Crystal record: Na3AsS4 (Pmn21)

This crystal was derived from Ag3AsS4 (Pmn21) by replacing Ag by Na.

Method
Structure relaxed by r2SCAN in the program VASP. Relaxed separately: the hybrid HSE06 (VASP) and PBEsol (VASP).

Computing times, on virtual CPUs of a shared Intel Xeon server
Method | k-points | One run
r2SCAN (VASP) | 3×4×4 | not given
r2SCAN (GPAW) | 3×4×4 | 12 min on 8 CPUs
PBEsol (VASP) | 3×4×4 | not given
TASK (VASP) | 3×4×4 | not given
HSE06 (VASP) | 2×3×3 | not given
PBE0 (VASP) | 2×2×2 | not given
One run is the wall time to compute the 16-atom cell from scratch, at fixed geometry with those k-points, plus any analysis of its bands, orbitals and charges, which differs between methods. Semilocal runs correct the energies, forces and stresses of HSE06 (VASP) for a coarse k-mesh, and a single run's time leaves them out.

The formation energy's elemental references include the S8 molecule. The HSE06 k-mesh is coarse, which can put its gap about 0.05 eV off.

Structure
The crystal is orthorhombic (Pmn21). Its primitive cell in POSCAR format:
Na3AsS4
1.0
8.5962 0 0
0 7.3769 0
0 0 6.784
S As Na
8 2 6
Direct
0 0.9086 0.4236
0.5 0.0914 0.9236
0 0.1894 0.8502
0.5 0.8106 0.3502
0.2078 0.3238 0.4288
0.2922 0.6762 0.9288
0.7922 0.3238 0.4288
0.7078 0.6762 0.9288
0 0.1852 0.5315
0.5 0.8148 0.0315
0 0.851 0.0144
0.5 0.149 0.5144
0.2412 0.6854 0.5259
0.2588 0.3146 0.0259
0.7588 0.6854 0.5259
0.7412 0.3146 0.0259

Properties
Property | r2SCAN | HSE06 | PBEsol
Band gap (eV) | 2.71 | 3.51 | 2.20
Formation energy (eV/atom) | −0.890 | −0.818 | −0.712
Volume per atom (Å³) | 26.89 | 27.25 | 26.88
Harmonic-mean electron mass (m_e) | n/a | n/a | 0.592

In r2SCAN the gap is nearly direct; the valence edge is mainly S p; the conduction edge is mainly S p and As s.

Experiment
A sample of this composition has been made, with a cell that fits P-421c (Alders, 2022).

Stability
At 0 K, the machine-learned potential PET-MAD-S 1.6 finds a vibration that is very soft or unstable.